Relaxed structures: ZrPtS3Te

In ZrPtS3Te, every Zr atom was replaced by Ti, Sn or Hf. Each began in the structure of ZrPtS3Te, and the atoms and the lattice relaxed within its symmetry.

ZrPtS3Te (P3m1), relaxed in LDA (VASP):
{"group": "P3m1", "cell": {"a": 3.674, "c": 10.885}, "sites": [["Pt", "1b", "1/3", "2/3", 0.5178], ["S", "1a", 0, 0, 0.8602], ["S", "1c", "2/3", "1/3", 0.1233], ["S", "1c", "2/3", "1/3", 0.6272], ["Te", "1a", 0, 0, 0.3814], ["Zr", "1b", "1/3", "2/3", 0.9901]]}

ZrPtS3Te (P3m1), relaxed in optB88-vdW (CP2K):
{"group": "P3m1", "cell": {"a": 3.748, "c": 11.488}, "sites": [["Pt", "1b", "1/3", "2/3", 0.5194], ["S", "1a", 0, 0, 0.8653], ["S", "1c", "2/3", "1/3", 0.1153], ["S", "1c", "2/3", "1/3", 0.6258], ["Te", "1a", 0, 0, 0.3856], ["Zr", "1b", "1/3", "2/3", 0.9886]]}

TiPtS3Te (P3m1), relaxed in rVV10 (our DFT code):
{"group": "P3m1", "cell": {"a": 3.661, "c": 11.169}, "sites": [["Pt", "1b", "1/3", "2/3", 0.5196], ["S", "1a", 0, 0, 0.8706], ["S", "1c", "2/3", "1/3", 0.1104], ["S", "1c", "2/3", "1/3", 0.6345], ["Te", "1a", 0, 0, 0.3758], ["Ti", "1b", "1/3", "2/3", 0.989]]}

TiPtS3Te (P3m1), relaxed in LDA (VASP):
{"group": "P3m1", "cell": {"a": 3.558, "c": 10.605}, "sites": [["Pt", "1b", "1/3", "2/3", 0.5218], ["S", "1a", 0, 0, 0.8634], ["S", "1c", "2/3", "1/3", 0.1148], ["S", "1c", "2/3", "1/3", 0.6391], ["Te", "1a", 0, 0, 0.3722], ["Ti", "1b", "1/3", "2/3", 0.9886]]}

TiPtS3Te (P3m1), relaxed in HSE06+D3(BJ) (our DFT code):
{"group": "P3m1", "cell": {"a": 3.554, "c": 10.796}, "sites": [["Pt", "1b", "1/3", "2/3", 0.5188], ["S", "1a", 0, 0, 0.8686], ["S", "1c", "2/3", "1/3", 0.1139], ["S", "1c", "2/3", "1/3", 0.6348], ["Te", "1a", 0, 0, 0.3746], ["Ti", "1b", "1/3", "2/3", 0.9894]]}

SnPtS3Te (P3m1), relaxed in rVV10 (our DFT code):
{"group": "P3m1", "cell": {"a": 3.835, "c": 10.9}, "sites": [["Pt", "1b", "1/3", "2/3", 0.5192], ["S", "1a", 0, 0, 0.8547], ["S", "1c", "2/3", "1/3", 0.1249], ["S", "1c", "2/3", "1/3", 0.6302], ["Sn", "1b", "1/3", "2/3", 0.9871], ["Te", "1a", 0, 0, 0.3839]]}

SnPtS3Te (P3m1), relaxed in LDA (VASP) (doubtful: it relaxed to a cell whose proportions differ from the given one's by over 8%):
{"group": "P3m1", "cell": {"a": 3.755, "c": 10.218}, "sites": [["Pt", "1b", "1/3", "2/3", 0.5219], ["S", "1a", 0, 0, 0.8474], ["S", "1c", "2/3", "1/3", 0.1291], ["S", "1c", "2/3", "1/3", 0.6347], ["Sn", "1b", "1/3", "2/3", 0.985], ["Te", "1a", 0, 0, 0.3819]]}

SnPtS3Te (P3m1), relaxed in HSE06+D3(BJ) (our DFT code):
{"group": "P3m1", "cell": {"a": 3.699, "c": 10.728}, "sites": [["Pt", "1b", "1/3", "2/3", 0.5205], ["S", "1a", 0, 0, 0.8558], ["S", "1c", "2/3", "1/3", 0.1216], ["S", "1c", "2/3", "1/3", 0.6307], ["Sn", "1b", "1/3", "2/3", 0.9863], ["Te", "1a", 0, 0, 0.3851]]}

HfPtS3Te (P3m1), relaxed in rVV10 (our DFT code):
{"group": "P3m1", "cell": {"a": 3.753, "c": 11.526}, "sites": [["Hf", "1b", "1/3", "2/3", 0.9891], ["Pt", "1b", "1/3", "2/3", 0.5177], ["S", "1a", 0, 0, 0.8677], ["S", "1c", "2/3", "1/3", 0.114], ["S", "1c", "2/3", "1/3", 0.6263], ["Te", "1a", 0, 0, 0.3852]]}

HfPtS3Te (P3m1), relaxed in LDA (VASP):
{"group": "P3m1", "cell": {"a": 3.653, "c": 11.05}, "sites": [["Hf", "1b", "1/3", "2/3", 0.989], ["Pt", "1b", "1/3", "2/3", 0.519], ["S", "1a", 0, 0, 0.863], ["S", "1c", "2/3", "1/3", 0.1179], ["S", "1c", "2/3", "1/3", 0.6279], ["Te", "1a", 0, 0, 0.3832]]}

HfPtS3Te (P3m1), relaxed in HSE06+D3(BJ) (our DFT code):
{"group": "P3m1", "cell": {"a": 3.661, "c": 11.041}, "sites": [["Hf", "1b", "1/3", "2/3", 0.9899], ["Pt", "1b", "1/3", "2/3", 0.517], ["S", "1a", 0, 0, 0.8637], ["S", "1c", "2/3", "1/3", 0.12], ["S", "1c", "2/3", "1/3", 0.6261], ["Te", "1a", 0, 0, 0.3834]]}

HfPtS3Te (P3m1), relaxed in optB88-vdW (CP2K):
{"group": "P3m1", "cell": {"a": 3.723, "c": 11.638}, "sites": [["Hf", "1b", "1/3", "2/3", 0.9886], ["Pt", "1b", "1/3", "2/3", 0.5195], ["S", "1a", 0, 0, 0.869], ["S", "1c", "2/3", "1/3", 0.1112], ["S", "1c", "2/3", "1/3", 0.6258], ["Te", "1a", 0, 0, 0.3859]]}

TiPtS3Te (P3m1), held on the lattice of ZrPtS3Te, relaxed in r2SCAN+D3(BJ) (our DFT code):
{"group": "P3m1", "cell": {"a": 3.719, "c": 11.449}, "sites": [["Pt", "1b", "1/3", "2/3", 0.5166], ["S", "1a", 0, 0, 0.88], ["S", "1c", "2/3", "1/3", 0.1033], ["S", "1c", "2/3", "1/3", 0.6231], ["Te", "1a", 0, 0, 0.3874], ["Ti", "1b", "1/3", "2/3", 0.9896]]}

TiPtS3Te (P3m1), held on the lattice of ZrPtS3Te, relaxed in rVV10 (our DFT code):
{"group": "P3m1", "cell": {"a": 3.772, "c": 11.407}, "sites": [["Pt", "1b", "1/3", "2/3", 0.5166], ["S", "1a", 0, 0, 0.879], ["S", "1c", "2/3", "1/3", 0.1059], ["S", "1c", "2/3", "1/3", 0.626], ["Te", "1a", 0, 0, 0.3824], ["Ti", "1b", "1/3", "2/3", 0.9901]]}

TiPtS3Te (P3m1), held on the lattice of ZrPtS3Te, relaxed in LDA (VASP):
{"group": "P3m1", "cell": {"a": 3.674, "c": 10.883}, "sites": [["Pt", "1b", "1/3", "2/3", 0.517], ["S", "1a", 0, 0, 0.8752], ["S", "1c", "2/3", "1/3", 0.1104], ["S", "1c", "2/3", "1/3", 0.6272], ["Te", "1a", 0, 0, 0.3793], ["Ti", "1b", "1/3", "2/3", 0.9909]]}

TiPtS3Te (P3m1), held on the lattice of ZrPtS3Te, relaxed in HSE06+D3(BJ) (our DFT code):
{"group": "P3m1", "cell": {"a": 3.674, "c": 10.932}, "sites": [["Pt", "1b", "1/3", "2/3", 0.5159], ["S", "1a", 0, 0, 0.8764], ["S", "1c", "2/3", "1/3", 0.1099], ["S", "1c", "2/3", "1/3", 0.6263], ["Te", "1a", 0, 0, 0.3808], ["Ti", "1b", "1/3", "2/3", 0.9907]]}
